Crystal record: Sr2Mg2ZnAu3In4 (Cm)

This crystal was modelled from SrMgAg2Ga2 (P-3m1) by replacing Ag by Zn, then replacing 75% of the Zn by Au in an ordered pattern, then replacing Ga by In.

VASP relaxed the cell in r2SCAN, with PBE PAW potentials (Mg, Zn, Sr_sv, In_d, Au), a 450 eV cutoff, Gaussian smearing of 0.1 eV. A copy was also relaxed with PBEsol (VASP) and the machine-learned potential SevenNet-l3i5.

Computing times, on virtual CPUs of a shared Intel Xeon server
Method | k-points | One run
r2SCAN (VASP) | 7×5×7 | not given
r2SCAN (GPAW) | 7×5×7 | 15 min on 8 CPUs
PBEsol (VASP) | 7×5×7 | not given
r2SCAN+rVV10 (VASP) | 7×5×7 | not given
MS-B86bl (VASP) | 7×5×7 | not given
SevenNet-l3i5 | n/a | under 1 s on 1 CPU
One run is the wall time to compute the 12-atom cell from scratch, at fixed geometry with those k-points, plus any analysis of its bands, orbitals and charges, which differs between methods.

The density of states is a broadened average over interpolated bands, and can be 20% or more from the value at the Fermi level itself.

data_Sr2Mg2ZnAu3In4
_symmetry_space_group_name_H-M 'Cm'
_symmetry_Int_Tables_number 8
_cell_length_a 17.23
_cell_length_b 4.69
_cell_length_c 8.13
_cell_angle_alpha 90
_cell_angle_beta 118.04
_cell_angle_gamma 90
loop_
_atom_site_label
_atom_site_fract_x
_atom_site_fract_y
_atom_site_fract_z
Mg1 0.2485 0 0.2568
Mg2 0.7446 0 0.7358
In1 0.3497 0 0.6904
In2 0.8521 0 0.1801
In3 0.6407 0 0.3056
In4 0.1531 0 0.8201
Sr1 0.0007 0 0.991
Sr2 0.4995 0 0.5088
Au1 0.1534 0 0.486
Au2 0.6577 0 0.9904
Au3 0.8427 0 0.5082
Zn1 0.3573 0 0.0268

Property | Method and value
Formation energy (eV/atom) | r2SCAN gives −0.525, PBEsol gives −0.463, SevenNet-l3i5 gives −0.470
Volume per atom (Å³) | r2SCAN gives 24.16, PBEsol gives 23.48, SevenNet-l3i5 gives 24.46
Bulk modulus (GPa) | SevenNet-l3i5 gives 45
Density of states within 0.4 eV of E_F (states/eV per atom) | r2SCAN gives 0.35, PBEsol gives 0.39

It has no band gap in r2SCAN.

At 0 K, SevenNet-l3i5 finds no imaginary vibration in a supercell of 24 atoms.